Relaxed structures: BiVO4

In BiVO4, one Bi atom in 6 was replaced by P, Cd or Hf. All runs used one cell of 36 atoms, in which the atoms and the lattice relaxed.

P substituting for Bi in BiVO4 (I41/amd), 1 in 6, relaxed in r2SCAN:
36
Lattice="0.1343 7.3297 -0.0771 7.2854 0.1343 0.0617 -3.79 -3.6319 -9.7144" pbc="T T T"
O -1.271 3.82 -9.217
O 1.395 3.805 -9.204
O 0.9 0.084 -8.675
O -1.784 0.383 -8.715
P 3.913 0.733 -8.427
V 0.057 3.801 -8.151
O 3.872 2.17 -7.662
O 3.516 -2.513 -7.472
O 0.044 2.483 -7.03
O -0.068 -2.224 -6.942
V 3.707 3.544 -6.495
Bi 0.111 0.064 -6.402
O 2.245 0.113 -5.798
O 5.006 0.068 -5.78
O 2.353 3.554 -5.439
O 4.987 3.693 -5.386
Bi 0.055 3.722 -5.002
V 3.642 0.051 -4.834
O 0.072 -1.241 -4.343
O 0.004 1.427 -4.283
O 3.63 -1.274 -3.69
O 3.687 1.379 -3.682
Bi 3.642 3.738 -3.252
V 0.048 0.062 -3.242
O 1.28 3.793 -2.731
O 5.917 3.908 -2.647
O 1.37 0.03 -2.137
O 6.027 0.087 -2.078
Bi 3.645 0.099 -1.701
V -0.039 3.659 -1.679
O 3.648 5.095 -1.155
O 3.454 2.465 -1.111
O -0.009 2.237 -0.803
O 0.041 4.853 -0.301
V 3.462 3.811 -0.058
Bi 0.023 0.167 -0.028

P substituting for Bi in BiVO4 (I41/amd), 1 in 6, relaxed in PBEsol:
36
Lattice="0.1262 7.3266 -0.0668 7.2826 0.1262 0.0566 -3.7781 -3.6395 -9.6522" pbc="T T T"
O -1.28 3.792 -9.168
O 1.38 3.784 -9.15
O 0.923 0.077 -8.601
O -1.758 0.38 -8.648
P 3.924 0.703 -8.356
V 0.045 3.778 -8.091
O 3.874 2.165 -7.614
O 3.527 -2.519 -7.442
O 0.037 2.456 -6.976
O -0.077 -2.241 -6.902
Bi 0.079 0.072 -6.359
V 3.711 3.535 -6.449
O 2.23 0.117 -5.76
O 4.987 0.086 -5.782
O 2.36 3.552 -5.392
O 4.994 3.691 -5.341
Bi 0.05 3.721 -4.945
V 3.632 0.057 -4.808
O 0.043 -1.259 -4.311
O -0.004 1.413 -4.265
O 3.634 -1.274 -3.676
O 3.682 1.384 -3.659
V 0.036 0.052 -3.218
Bi 3.644 3.727 -3.234
O 1.296 3.78 -2.722
O 5.936 3.871 -2.645
O 1.357 0.013 -2.116
O 6.012 0.089 -2.058
Bi 3.649 0.095 -1.673
V -0.021 3.646 -1.662
O 3.464 2.457 -1.099
O 3.669 5.09 -1.149
O 0.02 2.235 -0.771
O 0.041 4.848 -0.297
V 3.471 3.807 -0.051
Bi 0.03 0.137 -0.028

P substituting for Bi in BiVO4 (I41/amd), 1 in 6, relaxed in r2SCAN+D3(BJ)-ATM:
36
Lattice="0.1394 7.3003 -0.0744 7.2625 0.1392 0.0618 -3.7809 -3.6235 -9.6985" pbc="T T T"
O -1.271 3.797 -9.203
O 1.391 3.78 -9.19
O 0.914 0.08 -8.663
O -1.772 0.37 -8.689
P 3.901 0.722 -8.403
V 0.054 3.78 -8.136
O 3.861 2.161 -7.643
O 3.496 -2.491 -7.462
O 0.04 2.464 -7.016
O -0.077 -2.215 -6.936
V 3.694 3.538 -6.482
Bi 0.106 0.067 -6.397
O 2.241 0.124 -5.792
O 4.998 0.064 -5.779
O 2.342 3.545 -5.427
O 4.972 3.687 -5.373
Bi 0.05 3.71 -4.983
V 3.636 0.052 -4.83
O 0.079 -1.24 -4.34
O -0.003 1.425 -4.273
O 3.617 -1.273 -3.689
O 3.687 1.376 -3.678
V 0.049 0.06 -3.237
Bi 3.631 3.727 -3.248
O 1.279 3.781 -2.724
O 5.899 3.909 -2.645
O 1.368 0.03 -2.133
O 6.007 0.078 -2.073
Bi 3.641 0.1 -1.693
V -0.039 3.65 -1.673
O 3.638 5.076 -1.151
O 3.449 2.448 -1.104
O -0.014 2.226 -0.802
O 0.046 4.836 -0.292
V 3.46 3.793 -0.054
Bi 0.025 0.158 -0.026

Cd substituting for Bi in BiVO4 (I41/amd), 1 in 6, relaxed in r2SCAN:
{"group": "I-4m2", "cell": {"a": 7.23, "c": 19.25}, "sites": [["Bi", "2c", 0, 0.5, 0.25], ["Bi", "4e", 0, 0, 0.1693], ["Bi", "4f", 0, 0.5, 0.5804], ["Cd", "2b", 0, 0, 0.5], ["O", "8i", 0, 0.1807, 0.2763], ["O", "8i", 0, 0.1828, 0.9435], ["O", "8i", 0, 0.1868, 0.6118], ["O", "8i", 0, 0.3166, 0.8063], ["O", "8i", 0, 0.3168, 0.4738], ["O", "8i", 0, 0.3171, 0.1396], ["V", "2a", 0, 0, 0], ["V", "2d", 0, 0.5, 0.75], ["V", "4e", 0, 0, 0.3351], ["V", "4f", 0, 0.5, 0.0822]]}

Cd substituting for Bi in BiVO4 (I41/amd), 1 in 6, relaxed in PBEsol:
{"group": "I-4m2", "cell": {"a": 7.23, "c": 19.148}, "sites": [["Bi", "2b", 0, 0, 0.5], ["Bi", "4e", 0, 0, 0.1691], ["Bi", "4f", 0, 0.5, 0.0811], ["Cd", "2d", 0, 0.5, 0.75], ["O", "8i", 0, 0.1828, 0.3898], ["O", "8i", 0, 0.1833, 0.0566], ["O", "8i", 0, 0.1839, 0.724], ["O", "8i", 0, 0.3127, 0.8618], ["O", "8i", 0, 0.3173, 0.1931], ["O", "8i", 0, 0.3191, 0.526], ["V", "2a", 0, 0, 0], ["V", "2c", 0, 0.5, 0.25], ["V", "4e", 0, 0, 0.3321], ["V", "4f", 0, 0.5, 0.585]]}

Cd substituting for Bi in BiVO4 (I41/amd), 1 in 6, relaxed in r2SCAN+D3(BJ)-ATM:
{"group": "I-4m2", "cell": {"a": 7.21, "c": 19.22}, "sites": [["Bi", "2c", 0, 0.5, 0.25], ["Bi", "4e", 0, 0, 0.1693], ["Bi", "4f", 0, 0.5, 0.5805], ["Cd", "2b", 0, 0, 0.5], ["O", "8i", 0, 0.181, 0.2763], ["O", "8i", 0, 0.183, 0.9434], ["O", "8i", 0, 0.1873, 0.6117], ["O", "8i", 0, 0.3163, 0.4738], ["O", "8i", 0, 0.3164, 0.8064], ["O", "8i", 0, 0.3167, 0.1396], ["V", "2a", 0, 0, 0], ["V", "2d", 0, 0.5, 0.75], ["V", "4e", 0, 0, 0.3351], ["V", "4f", 0, 0.5, 0.0822]]}

Hf substituting for Bi in BiVO4 (I41/amd), 1 in 6, spin-polarized, relaxed in r2SCAN:
{"group": "I-4m2", "cell": {"a": 7.2, "c": 19.213}, "sites": [["Bi", "2c", 0, 0.5, 0.25], ["Bi", "4e", 0, 0, 0.1679], ["Bi", "4f", 0, 0.5, 0.5811], ["Hf", "2b", 0, 0, 0.5], ["O", "8i", 0, 0.1741, 0.5987], ["O", "8i", 0, 0.1814, 0.2821], ["O", "8i", 0, 0.1827, 0.9434], ["O", "8i", 0, 0.3017, 0.4732], ["O", "8i", 0, 0.3176, 0.8067], ["O", "8i", 0, 0.3191, 0.1395], ["V", "2a", 0, 0, 0], ["V", "2d", 0, 0.5, 0.75], ["V", "4e", 0, 0, 0.3392], ["V", "4f", 0, 0.5, 0.0813]]}

Hf substituting for Bi in BiVO4 (I41/amd), 1 in 6, spin-polarized, relaxed in PBEsol:
{"group": "I-4m2", "cell": {"a": 7.199, "c": 19.112}, "sites": [["Bi", "2c", 0, 0.5, 0.25], ["Bi", "4e", 0, 0, 0.1679], ["Bi", "4f", 0, 0.5, 0.5822], ["Hf", "2b", 0, 0, 0.5], ["O", "8i", 0, 0.1735, 0.5974], ["O", "8i", 0, 0.1819, 0.2818], ["O", "8i", 0, 0.1828, 0.9428], ["O", "8i", 0, 0.3031, 0.4727], ["O", "8i", 0, 0.3178, 0.8073], ["O", "8i", 0, 0.319, 0.1393], ["V", "2a", 0, 0, 0], ["V", "2d", 0, 0.5, 0.75], ["V", "4e", 0, 0, 0.3395], ["V", "4f", 0, 0.5, 0.0815]]}

Hf substituting for Bi in BiVO4 (I41/amd), 1 in 6, spin-polarized, relaxed in r2SCAN+D3(BJ)-ATM:
{"group": "I-4m2", "cell": {"a": 7.182, "c": 19.187}, "sites": [["Bi", "2c", 0, 0.5, 0.25], ["Bi", "4e", 0, 0, 0.1679], ["Bi", "4f", 0, 0.5, 0.5812], ["Hf", "2b", 0, 0, 0.5], ["O", "8i", 0, 0.1745, 0.599], ["O", "8i", 0, 0.1816, 0.2819], ["O", "8i", 0, 0.183, 0.9434], ["O", "8i", 0, 0.301, 0.4733], ["O", "8i", 0, 0.3175, 0.8068], ["O", "8i", 0, 0.3189, 0.1395], ["V", "2a", 0, 0, 0], ["V", "2d", 0, 0.5, 0.75], ["V", "4e", 0, 0, 0.3391], ["V", "4f", 0, 0.5, 0.0812]]}
